Relaxed structures: Hf3TaC4

In Hf3TaC4, one Ta atom in 4 was replaced by Mn, Zr or Mo. All runs used one cell of 32 atoms, in which the atoms and the lattice relaxed.

Mn substituting for Ta in Hf3TaC4 (P4/mmm), 1 in 4, spin-polarized, relaxed in PBEsol:
{"group": "I4/mmm", "cell": {"a": 6.443, "c": 18.15}, "sites": [["C", "4e", 0, 0, 0.1222], ["C", "4e", 0, 0, 0.3795], ["C", "8f", 0.25, 0.25, 0.25], ["C", "8g", 0, 0.5, 0.1218], ["C", "8h", 0.2494, 0.2494, 0], ["Hf", "4d", 0, 0.5, 0.25], ["Hf", "4e", 0, 0, 0.2499], ["Hf", "16m", 0.2485, 0.2485, 0.3766], ["Mn", "2b", 0, 0, 0.5], ["Ta", "2a", 0, 0, 0], ["Ta", "4c", 0, 0.5, 0]]}

Zr substituting for Ta in Hf3TaC4 (P4/mmm), 1 in 4, relaxed in PBEsol:
{"group": "I4/mmm", "cell": {"a": 6.474, "c": 18.285}, "sites": [["C", "4e", 0, 0, 0.122], ["C", "4e", 0, 0, 0.375], ["C", "8f", 0.25, 0.25, 0.25], ["C", "8g", 0, 0.5, 0.1222], ["C", "8h", 0.2453, 0.2453, 0], ["Hf", "4d", 0, 0.5, 0.25], ["Hf", "4e", 0, 0, 0.2494], ["Hf", "16m", 0.25, 0.25, 0.1246], ["Ta", "2a", 0, 0, 0], ["Ta", "4c", 0, 0.5, 0], ["Zr", "2b", 0, 0, 0.5]]}

Mo substituting for Ta in Hf3TaC4 (P4/mmm), 1 in 4, relaxed in PBEsol:
{"group": "I4/mmm", "cell": {"a": 6.449, "c": 18.165}, "sites": [["C", "4e", 0, 0, 0.1223], ["C", "4e", 0, 0, 0.3784], ["C", "8f", 0.25, 0.25, 0.25], ["C", "8g", 0, 0.5, 0.1216], ["C", "8h", 0.2487, 0.2487, 0], ["Hf", "4d", 0, 0.5, 0.25], ["Hf", "4e", 0, 0, 0.2503], ["Hf", "16m", 0.2495, 0.2495, 0.3762], ["Mo", "2b", 0, 0, 0.5], ["Ta", "2a", 0, 0, 0], ["Ta", "4c", 0, 0.5, 0]]}
